Relaxed structures: InGa2As3

One point defect at a time was put into InGa2As3: Ga vacancy; As vacancy (next to 2 Ga and 2 In). The perfect cell has 30 atoms. Its lattice was held, and the atoms relaxed.

InGa2As3 (Cm), relaxed in PBE (Quantum ESPRESSO):
{"group": "Cm", "cell": {"a": 7.223, "b": 12.495, "c": 4.16, "beta": 125.17}, "sites": [["As", "2a", 0.2239, 0, 0.2238], ["As", "4b", 0.2621, 0.3255, 0.2621], ["Ga", "4b", 0.0007, 0.169, 0.0007], ["In", "2a", 0.0006, 0.5, 0.0005]]}

A neutral Ga vacancy in InGa2As3 (Cm), 30-atom cell, relaxed in PBE (Quantum ESPRESSO):
29
Lattice="-6.2406 6.2473 -2.9524 6.2406 6.2473 2.9524 8.3208 0 -5.9048" pbc="T T T"
As 2.079 6.244 -7.521
In -0.013 6.299 -5.873
Ga 8.333 2.18 -5.833
In 4.163 6.183 -5.832
In 8.342 6.167 -5.815
As -0.009 8.586 -4.488
As 0 4.062 -4.358
As 4.164 8.435 -4.362
As 8.322 8.432 -4.338
As 4.327 4.055 -4.194
As 8.147 4.054 -4.184
Ga 2.13 4.143 -2.994
Ga 10.355 4.132 -3.018
Ga -2.034 8.364 -3.005
Ga 2.035 8.378 -2.998
Ga -2.072 4.151 -2.932
Ga 6.237 8.292 -2.913
Ga 10.412 8.403 -2.89
As 6.234 6.025 -1.834
As 10.389 6.236 -1.637
As -2.06 6.263 -1.6
As 2.064 6.25 -1.635
As 2.065 2.193 -1.406
As 2.079 10.331 -1.42
In 4.251 6.273 -0.075
In 8.229 6.258 -0.057
Ga -0.008 10.38 -0.008
As 4.155 4.087 1.509
As 4.174 8.425 1.564

A neutral As vacancy (next to 2 Ga and 2 In) in InGa2As3 (Cm), 30-atom cell, relaxed in PBE (Quantum ESPRESSO):
29
Lattice="-6.2406 6.2473 -2.9524 6.2406 6.2473 2.9524 8.3208 0 -5.9048" pbc="T T T"
As 2.013 6.247 -7.521
Ga 8.294 2.126 -5.906
In -0.128 6.247 -5.915
In 4.154 6.247 -5.91
Ga 8.294 10.368 -5.906
As 4.179 4.063 -4.355
As 4.179 8.432 -4.355
As 0.004 4.076 -4.314
As 8.333 4.083 -4.336
As 0.004 8.419 -4.314
As 8.333 8.412 -4.336
Ga 2.115 4.148 -2.907
Ga 6.251 4.103 -2.937
Ga -2.111 4.153 -2.94
Ga 10.42 4.191 -2.949
Ga -2.111 8.342 -2.94
Ga 2.115 8.346 -2.907
Ga 10.42 8.304 -2.949
Ga 6.251 8.392 -2.937
As -2.026 6.247 -1.598
As 2.333 6.247 -1.569
As 10.159 6.247 -1.556
As 2.043 2.141 -1.427
As 2.043 10.354 -1.427
In 4.691 6.247 -0.132
In 7.775 6.247 -0.135
In 0.136 6.247 -0.007
As 4.165 4.106 1.509
As 4.165 8.388 1.509
